Tetragonal RbK3Mn2F12 from first principles

The starting structure is Materials Project mp-1223892.

Method
VASP relaxed the atoms and the lattice in PBE+U, with PBE PAW potentials (F, K_sv, Mn_pv, Rb_sv), a 520 eV cutoff, Gaussian smearing of 0.05 eV, U = 3.9 eV on Mn d and 4×4×3 k-points along the computed cell's own vectors. r2SCAN was run once at that geometry, with no U, from the same starting spins. The spins are collinear and spin–orbit coupling is left out, so no moment has an orbital part. An atom's moment is the part within a sphere round it, so the atoms' moments needn't add up to the cell's. In a test, such moments on V to Ni lay typically 0.2 to 0.4 μB from measured ordered moments. In a test, a search of spin orders like the one below ended with antiparallel spins for three in four known antiferromagnets, and with parallel ones for seven in eight ferromagnets.

Computing times, on virtual CPUs of a shared server
Method | k-points | Work | Runs | Total CPU time
PBE+U (VASP) | 4×4×3 | 1 cell of 18 atoms, relaxed | 3 | 68 min
r2SCAN (VASP) | 4×4×3 | 1 cell of 18 atoms, fixed geometry | 1 | 64 min
A total includes any relaxation, mostly from another method's geometry, and further runs for band edges, spin states, other properties or references, whose cells and meshes can differ.

The PBE+U formation energy is against the pure elements, each relaxed by the same method but with no U on Mn. It includes the fitted corrections of Wang et al. (2021) that the Materials Project uses: −0.462 eV for each F and −1.668 eV for each Mn. In a test on known compounds, such values lay typically 0.05 eV per atom from measured enthalpies, and over 0.18 in one case of ten. It doesn't show whether the crystal is stable against other compounds.

Structure
The crystal is tetragonal (P-4m2). Its 18-atom cell in JSON:
{"lattice_angstrom": [[5.984, 0.0, 0.0], [0.0, 5.984, 0.0], [0.0, 0.0, 8.4543]], "species": ["F", "F", "F", "F", "F", "F", "F", "F", "F", "F", "F", "F", "K", "K", "K", "Mn", "Mn", "Rb"], "fractional": [[0.5, 0.0, 0.5372], [0.0, 0.5, 0.0267], [0.7831, 0.7188, 0.2441], [0.2812, 0.2169, 0.7559], [0.2169, 0.7188, 0.2441], [0.7188, 0.2169, 0.7559], [0.5, 0.0, 0.9733], [0.0, 0.5, 0.4628], [0.2169, 0.2812, 0.2441], [0.7188, 0.7831, 0.7559], [0.7831, 0.2812, 0.2441], [0.2812, 0.7831, 0.7559], [0.0, 0.0, 0.0], [0.5, 0.5, 0.0], [0.0, 0.0, 0.5], [0.5, 0.0, 0.7558], [0.0, 0.5, 0.2442], [0.5, 0.5, 0.5]]}

Spin moments in μB, in the same order of atoms:
PBE+U: 0.00 0.00 0.00 0.00 0.00 0.00 0.00 0.00 0.00 0.00 0.00 0.00 0.00 0.00 0.00 2.97 2.97 0.00
r2SCAN: 0.02 0.02 0.02 0.02 0.02 0.02 0.02 0.02 0.02 0.02 0.02 0.02 0.00 0.00 0.00 2.82 2.82 0.00

Results
Net spin moment of the 18-atom cell: PBE+U gives 6.00 μB, r2SCAN gives 6.00 μB
Formation energy: PBE+U gives −2.912 eV/atom
Volume: PBE+U gives 16.82 Å³ per atom

In PBE+U the state given has parallel spins, and a gap at the computed k-points. Its spins started with sizes of 5 μB on Mn. The crystal was first relaxed from a start with parallel spins, and one other pattern of signs was then tried at that geometry. The first state is the one given. The other had antiparallel spins that cancel, and lay within 1 meV per atom of Mn of it, above or below. So small a difference leaves the true order open. The relaxation kept the symmetry of the atoms and their starting spins. Any distortions of under 0.02 Å were then averaged out.